Relaxed structures: W2CrAlN2

Biaxial strain was applied to W2CrAlN2 in the (001) plane. Positive strain is tensile. Indices refer to the conventional cell of the ordered crystal (P4mm). The atoms and the rest of the lattice relaxed, so that the only stress is the imposed one.

W2CrAlN2 (P4mm), relaxed in PBEsol (VASP):
{"group": "P4mm", "cell": {"a": 2.89, "c": 7.986}, "sites": [["Al", "1b", 0.5, 0.5, 0.5728], ["Cr", "1a", 0, 0, 0.3887], ["N", "1a", 0, 0, 0.1338], ["N", "1b", 0.5, 0.5, 0.9054], ["W", "1a", 0, 0, 0.8192], ["W", "1b", 0.5, 0.5, 0.1801]]}

W2CrAlN2 (P4mm), -0.5% biaxial strain in the (001) plane, relaxed in PBEsol (VASP):
{"group": "P4mm", "cell": {"a": 2.875, "c": 8.062}, "sites": [["Al", "1b", 0.5, 0.5, 0.5728], ["Cr", "1a", 0, 0, 0.3881], ["N", "1a", 0, 0, 0.1362], ["N", "1b", 0.5, 0.5, 0.9063], ["W", "1a", 0, 0, 0.8168], ["W", "1b", 0.5, 0.5, 0.1799]]}

W2CrAlN2 (P4mm), -1% biaxial strain in the (001) plane, relaxed in PBEsol (VASP):
{"group": "P4mm", "cell": {"a": 2.861, "c": 8.143}, "sites": [["Al", "1b", 0.5, 0.5, 0.5727], ["Cr", "1a", 0, 0, 0.3872], ["N", "1a", 0, 0, 0.1385], ["N", "1b", 0.5, 0.5, 0.9073], ["W", "1a", 0, 0, 0.8145], ["W", "1b", 0.5, 0.5, 0.1797]]}

W2CrAlN2 (P4mm), -1.5% biaxial strain in the (001) plane, relaxed in PBEsol (VASP):
{"group": "P4mm", "cell": {"a": 2.846, "c": 8.247}, "sites": [["Al", "1b", 0.5, 0.5, 0.5726], ["Cr", "1a", 0, 0, 0.3863], ["N", "1a", 0, 0, 0.1425], ["N", "1b", 0.5, 0.5, 0.9089], ["W", "1a", 0, 0, 0.8105], ["W", "1b", 0.5, 0.5, 0.1792]]}

W2CrAlN2 (P4mm), -1.5% biaxial strain in the (001) plane, other dimensions held, relaxed in PBEsol (VASP):
{"group": "P4mm", "cell": {"a": 2.846, "c": 7.986}, "sites": [["Al", "1b", 0.5, 0.5, 0.5734], ["Cr", "1a", 0, 0, 0.3895], ["N", "1a", 0, 0, 0.1336], ["N", "1b", 0.5, 0.5, 0.9067], ["W", "1a", 0, 0, 0.8158], ["W", "1b", 0.5, 0.5, 0.181]]}
